Crystal record: IrPtCuAl (Pmmm)

This crystal was modelled from Pt2CuAl (P4/mmm) by replacing 50% of the Pt by Ag in an ordered pattern, then replacing Ag by Ir.

Structure relaxed by r2SCAN in our DFT code. Also run on that structure: RPA@r2SCAN (VASP). Relaxed separately: the hybrid HSE06 (our DFT code) and PBEsol (our DFT code).

Computing times, on virtual CPUs of a shared AMD EPYC server
Method | k-points | One run
r2SCAN (our DFT code) | 10×9×9 | 41 s on 1 CPU
r2SCAN (VASP) | 10×9×9 | not given
PBEsol (our DFT code) | 10×9×9 | 20 s on 1 CPU
SCAN (VASP) | 10×9×9 | not given
OFR2 (VASP) | 10×9×9 | not given
HSE06 (our DFT code) | 8×7×7 | 44 s on 2 CPUs
RPA@r2SCAN (VASP) | n/a | not given
One run is the wall time to compute the 4-atom cell from scratch, at fixed geometry with those k-points, plus any analysis of its bands, orbitals and charges, which differs between methods. The RPA's time for a cell covers about twenty starts of its program, on the primitive cell and several k-meshes, which count as one run.

The cell's proportions changed by 28% as it relaxed. The RPA's numerical error is about 5 meV per atom in a crystal with a clear gap and 15 in one without, or at times three times that, so it doesn't resolve smaller differences. HSE06 tends to make a metal's bands too wide and its moments too large, so a GGA is often nearer to measurement. The density of states is a broadened average over interpolated bands, and can be 20% or more from the value at the Fermi level itself.

{"space_group": "Pmmm (No. 47)", "abc_angstrom": [3.056, 4.177, 4.203], "angles": [90, 90, 90], "sites": [["Al", "1g", 0, 0.5, 0.5], ["Cu", "1a", 0, 0, 0], ["Ir", "1d", 0.5, 0, 0.5], ["Pt", "1f", 0.5, 0.5, 0]]}

At 0 K, r2SCAN finds no imaginary vibration at the zone centre.

Property | r2SCAN | HSE06 | PBEsol | RPA@r2SCAN
Formation energy (eV/atom) | −0.561 | −0.633 | −0.505 | −0.526
Volume per atom (Å³) | 13.41 | 13.39 | 13.30 | n/a
Bulk modulus (GPa) | n/a | 230 | 237 | n/a
Density of states at E_F (states/eV per atom) | 0.40 | 0.28 | 0.42 | n/a
Shear modulus (GPa) | n/a | 87 | 77 | n/a
Debye temperature from elasticity (K) | n/a | 341 | 322 | n/a
Highest phonon at Γ (cm⁻¹) | 298 | 291 | 301 | n/a

It has no band gap in r2SCAN, and the states at the Fermi level are mainly Ir d and Cu d. It has none in HSE06 either. The machine-learned potential SevenNet-l3i5 has no result, as it relaxes the crystal to another structure.